Relaxed structures: Si3N4

In Si3N4, one Si atom in 12 was replaced by Sb, Ce or Bi. All runs used one cell of 28 atoms, in which the atoms and the lattice relaxed.

Bi substituting for Si in Si3N4 (P63/m), 1 in 12, spin-polarized, relaxed in PBE (VASP):
28
Lattice="0 0 5.9869 7.7384 -0.053 0 -3.9149 6.842 0" pbc="T T T"
N -1.688 6.781 0.483
Si 5.258 1.155 0.738
Si 2.2 1.631 0.684
N 3.843 2.206 0.716
Si 4.034 3.949 0.722
N 2.51 4.83 0.701
N -1.04 2.24 0.752
N 5.273 0.145 2.245
N 1.422 1.899 2.245
Si -0.158 2.639 2.245
N 0.317 4.273 2.245
N 4.727 4.332 2.245
Si 1.751 5.213 2.245
Bi -1.312 5.688 2.245
N -1.04 2.24 3.738
Si 5.258 1.155 3.752
Si 2.2 1.631 3.806
N 3.843 2.206 3.774
Si 4.034 3.949 3.768
N 2.51 4.83 3.79
N -1.688 6.781 4.007
N 5.302 0.188 5.239
N 1.377 2.273 5.239
Si -0.276 2.854 5.239
N 4.907 4.407 5.239
N -0.088 4.631 5.239
Si 1.59 5.272 5.239
Si -1.536 5.647 5.239
